Hexagonal CeNiPdAl3 from first principles

This crystal was modelled from NdNi2Al3 (P6/mmm) by replacing 50% of the Ni by Pd in an ordered pattern, then replacing Nd by Ce.

How was it computed?
The geometry is from PBEsol (VASP, 500 eV cutoff) under symmetry constraints. Values from the machine-learned potential PET-OMat-S follow a separate relaxation.

Computing times, on virtual CPUs of a shared server
Method | k-points | One run
PBEsol (VASP) | 7×7×4 | 69 s on 12 CPUs
LAK (VASP) | 7×7×4 | 18 min on 4 CPUs
PET-OMat-S | n/a | under 1 s on 1 CPU
One run is the wall time to compute the 12-atom cell from scratch, at fixed geometry with those k-points, plus any analysis of its bands, orbitals and charges, which differs between methods.

The density of states is a broadened average over interpolated bands, and can be 20% or more from the value at the Fermi level itself. The properties listed below are for a state with no moment on Ni. PBEsol: Without U the 4f levels lie too near the Fermi level.

Where are the atoms?
The crystal is hexagonal (P63/mmc). Its primitive cell in JSON:
{"lattice_angstrom": [[-2.655, 4.5986, 0.0], [-2.655, -4.5986, 0.0], [0.0, 0.0, 8.2237]], "species": ["Al", "Al", "Al", "Al", "Al", "Al", "Pd", "Pd", "Ni", "Ni", "Ce", "Ce"], "fractional": [[0.5, 0.0, 0.25], [0.5, 0.0, 0.75], [0.5, 0.5, 0.25], [0.5, 0.5, 0.75], [0.0, 0.5, 0.25], [0.0, 0.5, 0.75], [0.6667, 0.3333, 0.0], [0.3333, 0.6667, 0.5], [0.6667, 0.3333, 0.5], [0.3333, 0.6667, 0.0], [0.0, 0.0, 0.0], [0.0, 0.0, 0.5]]}

What does the calculation predict?
Property | Method and value
Formation energy (eV/atom) | PBEsol gives −0.675, PET-OMat-S gives −0.695
Volume per atom (Å³) | PBEsol gives 16.73, PET-OMat-S gives 17.27
Bulk modulus (GPa) | PET-OMat-S gives 107
Density of states within 0.4 eV of E_F (states/eV per atom) | PBEsol gives 1.32

It has no band gap in PBEsol, and the states at the Fermi level are mainly Ce f.

What is known of its stability?
At 0 K, PET-OMat-S finds no imaginary vibration in a supercell of 48 atoms.